Relaxed structures: HfV2MoO6

In HfV2MoO6, one V atom in 8 (site 1 of 2) was replaced by Ti or Ta. All runs used one cell of 40 atoms, in which the atoms and the lattice relaxed.

HfV2MoO6 (R3), spin-polarized, relaxed in r2SCAN-L (VASP) (doubtful: the cells may be in different spin or electronic states, so their differences needn't come from the stated change):
{"group": "R3", "cell": {"a": 4.995, "c": 15.013}, "sites": [["Hf", "3a", 0, 0, 0.007], ["Mo", "3a", 0, 0, 0.5116], ["O", "9b", 0.015, 0.3393, 0.2701], ["O", "9b", 0.0231, 0.6831, 0.7678], ["V", "3a", 0, 0, 0.1924], ["V", "3a", 0, 0, 0.6923]]}

Ti substituting for V (site 1 of 2) in HfV2MoO6 (R3), 1 in 8, spin-polarized, relaxed in r2SCAN (VASP) (doubtful):
40
Lattice="0.0184 -5.9468 -4.8731 5.153 3.0292 -4.8258 5.184 -2.9871 4.8302" pbc="T T T"
Mo 2.599 -4.426 -7.179
Mo 7.772 -4.401 -7.196
Mo 5.166 0.064 -7.174
V 5.177 -2.945 -6.842
O 6.953 -3.02 -5.788
O 4.361 -1.363 -5.78
O 4.18 -4.432 -5.734
V 7.782 -4.398 -4.422
V 5.173 0.03 -4.407
Ti 2.608 -4.434 -4.339
O 8.768 -5.884 -3.426
O 3.597 -5.831 -3.448
O 0.91 -4.608 -3.435
O 6.027 -4.56 -3.423
O 3.307 -2.89 -3.43
O 8.536 -2.825 -3.424
O 6.167 -1.406 -3.412
O 3.401 -0.086 -3.409
O 5.932 1.63 -3.388
Mo 5.18 -2.942 -2.35
V 5.22 -5.938 -2.026
V 2.562 -1.45 -2.007
V 7.766 -1.422 -2.045
O 4.242 -7.428 -0.959
O 4.378 -4.363 -0.981
O 6.791 -2.905 -0.982
O 9.528 -1.568 -0.954
O 4.351 -1.528 -0.966
O 6.996 -6.055 -0.901
O 1.621 -2.947 -0.947
O 6.997 0.147 -0.939
O 1.791 0.151 -0.872
Hf 2.611 -4.452 -0.021
Hf 7.746 -4.369 -0.019
Hf 5.235 -0.003 0.007
Hf 10.297 0.003 0.016
V 5.166 -2.954 0.391
O 6.18 -4.423 1.412
O 3.425 -3.092 1.414
O 5.972 -1.366 1.422

Ti substituting for V (site 1 of 2) in HfV2MoO6 (R3), 1 in 8, spin-polarized, relaxed in PBEsol (VASP) (doubtful: the cells may be in different spin or electronic states, so their differences needn't come from the stated change):
40
Lattice="0.0228 -5.6873 -5.0117 4.9345 2.8992 -4.9713 4.9596 -2.8622 4.9687" pbc="T T T"
Hf 4.901 -2.821 -9.88
Mo 7.436 -4.236 -7.353
Mo 2.495 -4.23 -7.295
Mo 4.935 0.082 -7.331
V 4.931 -2.841 -7.125
O 6.599 -2.883 -5.989
O 4.184 -1.356 -5.986
O 4.063 -4.208 -5.904
Hf 5.041 -5.693 -4.91
Hf 7.431 -1.367 -4.938
Hf 2.478 -1.311 -4.889
V 7.457 -4.221 -4.672
V 4.948 0.037 -4.651
Ti 2.496 -4.243 -4.531
O 3.44 -5.595 -3.501
O 8.305 -5.594 -3.502
O 0.859 -4.394 -3.493
O 5.862 -4.317 -3.503
O 3.189 -2.757 -3.487
O 8.179 -2.784 -3.538
O 5.835 -1.315 -3.531
O 3.34 -0.02 -3.474
O 5.667 1.458 -3.474
Mo 4.989 -2.811 -2.362
V 5.032 -5.677 -2.155
V 7.431 -1.379 -2.198
V 2.457 -1.347 -2.133
O 4.117 -7.075 -1.03
O 4.229 -4.222 -1.011
O 1.596 -2.78 -1.002
O 6.555 -2.751 -1.013
O 4.122 -1.452 -1.003
O 9.052 -1.464 -1.007
O 6.687 0.056 -0.999
O 6.646 -5.756 -0.928
O 1.714 0.079 -0.898
V 4.954 -2.82 0.318
O 3.345 -2.92 1.447
O 5.83 -4.162 1.482
O 5.713 -1.408 1.503

Ti substituting for V (site 1 of 2) in HfV2MoO6 (R3), 1 in 8, spin-polarized, relaxed in r2SCAN-L (VASP) (doubtful):
40
Lattice="0.0194 -5.9354 -4.8871 5.1477 3.0243 -4.8418 5.1747 -2.9812 4.8427" pbc="T T T"
Mo 2.594 -4.416 -7.187
Mo 7.762 -4.398 -7.213
Mo 5.161 0.07 -7.192
V 5.164 -2.946 -6.873
O 6.923 -3.015 -5.811
O 4.362 -1.374 -5.807
O 4.183 -4.41 -5.746
V 7.769 -4.392 -4.457
Ti 2.604 -4.425 -4.352
V 5.169 0.034 -4.444
O 8.744 -5.863 -3.436
O 3.599 -5.821 -3.447
O 0.905 -4.604 -3.435
O 6.026 -4.552 -3.428
O 3.299 -2.875 -3.429
O 8.519 -2.827 -3.438
O 6.157 -1.395 -3.427
O 3.41 -0.077 -3.419
O 5.916 1.616 -3.397
Mo 5.175 -2.935 -2.35
V 7.758 -1.423 -2.066
V 5.223 -5.935 -2.039
V 2.561 -1.429 -2.021
O 4.247 -7.406 -0.969
O 4.383 -4.376 -0.985
O 1.636 -2.925 -0.957
O 6.794 -2.886 -0.986
O 9.495 -1.557 -0.962
O 4.332 -1.52 -0.969
O 6.971 -6.038 -0.897
O 1.794 0.138 -0.866
O 6.99 0.126 -0.946
Hf 2.605 -4.445 -0.024
Hf 7.742 -4.359 -0.014
Hf 5.228 0.003 0.013
Hf 10.281 0.006 0.02
V 5.16 -2.95 0.369
O 6.163 -4.395 1.416
O 3.434 -3.089 1.412
O 5.955 -1.382 1.426

Ta substituting for V (site 1 of 2) in HfV2MoO6 (R3), 1 in 8, spin-polarized, relaxed in r2SCAN (VASP) (doubtful):
{"group": "R3", "cell": {"a": 10.385, "c": 14.597}, "sites": [["Hf", "3a", 0, 0, 0.4996], ["Hf", "9b", 0.1732, 0.823, 0.8297], ["Mo", "3a", 0, 0, 0.9904], ["Mo", "9b", 0.0026, 0.501, 0.9912], ["O", "9b", 0.002, 0.3404, 0.8967], ["O", "9b", 0.0032, 0.848, 0.8887], ["O", "9b", 0.0134, 0.6782, 0.7328], ["O", "9b", 0.0145, 0.8398, 0.2316], ["O", "9b", 0.0182, 0.1743, 0.7324], ["O", "9b", 0.154, 0.0023, 0.4005], ["O", "9b", 0.1664, 0.4896, 0.7325], ["O", "9b", 0.1667, 0.6764, 0.2317], ["Ta", "3a", 0, 0, 0.7961], ["V", "3a", 0, 0, 0.3085], ["V", "9b", 0.1668, 0.8278, 0.6346], ["V", "9b", 0.167, 0.3369, 0.1371]]}

Ta substituting for V (site 1 of 2) in HfV2MoO6 (R3), 1 in 8, spin-polarized, relaxed in PBEsol (VASP) (doubtful: two programs disagree under PBEsol):
{"group": "R3", "cell": {"a": 9.905, "c": 15.083}, "sites": [["Hf", "3a", 0, 0, 0.9964], ["Hf", "9b", 0.1742, 0.8253, 0.3263], ["Mo", "3a", 0, 0, 0.4876], ["Mo", "9b", 0.0043, 0.5022, 0.49], ["O", "9b", 0.0003, 0.6752, 0.5674], ["O", "9b", 0.0006, 0.1739, 0.5649], ["O", "9b", 0.0054, 0.3383, 0.7327], ["O", "9b", 0.0113, 0.8425, 0.7339], ["O", "9b", 0.0173, 0.1745, 0.2325], ["O", "9b", 0.162, 0.6727, 0.7336], ["O", "9b", 0.1632, 0.161, 0.3944], ["O", "9b", 0.1644, 0.0076, 0.9027], ["Ta", "3a", 0, 0, 0.3059], ["V", "3a", 0, 0, 0.8147], ["V", "9b", 0.165, 0.8284, 0.143], ["V", "9b", 0.166, 0.3347, 0.6442]]}

Ta substituting for V (site 1 of 2) in HfV2MoO6 (R3), 1 in 8, spin-polarized, relaxed in r2SCAN-L (VASP) (doubtful):
{"group": "R3", "cell": {"a": 10.369, "c": 14.625}, "sites": [["Hf", "3a", 0, 0, 0.4998], ["Hf", "9b", 0.174, 0.8234, 0.829], ["Mo", "3a", 0, 0, 0.9887], ["Mo", "9b", 0.0032, 0.5015, 0.9909], ["O", "9b", 0.0008, 0.3391, 0.8969], ["O", "9b", 0.0017, 0.8452, 0.8878], ["O", "9b", 0.0138, 0.6765, 0.7324], ["O", "9b", 0.0138, 0.841, 0.2315], ["O", "9b", 0.0193, 0.1756, 0.7318], ["O", "9b", 0.1555, 0.0036, 0.4013], ["O", "9b", 0.1644, 0.674, 0.2321], ["O", "9b", 0.1649, 0.4906, 0.7321], ["Ta", "3a", 0, 0, 0.7968], ["V", "3a", 0, 0, 0.3093], ["V", "9b", 0.1672, 0.3364, 0.1386], ["V", "9b", 0.168, 0.827, 0.6351]]}
